Sn2SeCTe5 (P3m1)

This crystal was modelled from Ge2SeCTe5 (P3m1; itself made from Ge2As2Te5 by substitution) by replacing Ge by Sn.

Method
rev-vdW-DF2: plane-wave DFT (VASP), gave the structure

Computing times, on virtual CPUs of a shared server
Method | k-points | One run
rev-vdW-DF2 (VASP) | 10×10×2 | 4.7 min on 16 CPUs
HSEsol (VASP) | 5×5×1 | 12 min on 4 CPUs
One run is the wall time to compute the 9-atom cell from scratch, at fixed geometry with those k-points, plus any analysis of its bands, orbitals and charges, which differs between methods.

A machine-learned potential finds that this structure, once disturbed, distorts and gains at least 88 meV per atom. The formation energy's elemental references include diamond-cubic C.

Structure
The crystal is trigonal (P3m1). Its primitive cell in POSCAR format:
Sn2SeCTe5
1.0
4.1155 0 0
-2.0578 3.5642 0
0 0 17.0537
C Sn Se Te
1 2 1 5
Direct
0 0 0.8192
0.3333 0.6667 0.631
0.6667 0.3333 0.3798
0 0 0.1358
0.6667 0.3333 0.7654
0.3333 0.6667 0.9254
0.6667 0.3333 0.0367
0 0 0.528
0.3333 0.6667 0.2787

Sn has 6 Te at 2.94 to 3.47 Å.

Properties
Property | rev-vdW-DF2
Formation energy (eV/atom) | 0.366
Volume per atom (Å³) | 27.79

It has no band gap in rev-vdW-DF2.

Stability
In rev-vdW-DF2 it is unstable against its elements.